Relaxed structures: TiAl

Films of TiAl with (10-10) faces were cut to different thicknesses. Each has the bulk's composition, and bare surfaces. The in-plane lattice was held at the bulk's, and all atoms relaxed.

The (10-10) surface of TiAl (P-3m1), 5.1 Å film, relaxed in PBE (Quantum ESPRESSO):
8
Lattice="2.9568 0 0 0 8.9346 0 0 0 16.4124" pbc="T T F"
Al 1.478 1.083 6.611
Ti 1.478 5.554 6.818
Ti 0 3.306 7.318
Al 0 7.863 7.306
Al 0 1.072 9.106
Ti 0 5.629 9.094
Ti 1.478 3.38 9.594
Al 1.478 7.851 9.802

The (10-10) surface of TiAl (P-3m1), 7.7 Å film, relaxed in PBE (Quantum ESPRESSO):
12
Lattice="2.9568 0 0 0 8.9346 0 0 0 18.9717" pbc="T T F"
Al 1.478 1.132 6.647
Ti 1.478 5.569 6.737
Al 0 7.877 7.348
Ti 0 3.343 7.383
Al 0 1.115 9.144
Ti 0 5.586 9.095
Al 1.478 7.82 9.828
Ti 1.478 3.348 9.877
Al 1.478 1.057 11.624
Ti 1.478 5.592 11.589
Ti 0 3.366 12.234
Al 0 7.803 12.325

The (10-10) surface of TiAl (P-3m1), 10.2 Å film, relaxed in PBE (Quantum ESPRESSO):
16
Lattice="2.9568 0 0 0 8.9346 0 0 0 21.531" pbc="T T F"
Al 1.478 1.11 6.625
Ti 1.478 5.556 6.752
Al 0 7.871 7.334
Ti 0 3.328 7.399
Al 0 1.085 9.106
Ti 0 5.597 9.083
Ti 1.478 3.347 9.829
Al 1.478 7.82 9.903
Al 1.478 1.114 11.628
Ti 1.478 5.588 11.702
Ti 0 3.337 12.448
Al 0 7.85 12.425
Ti 0 5.606 14.132
Al 0 1.064 14.197
Ti 1.478 3.379 14.779
Al 1.478 7.825 14.906
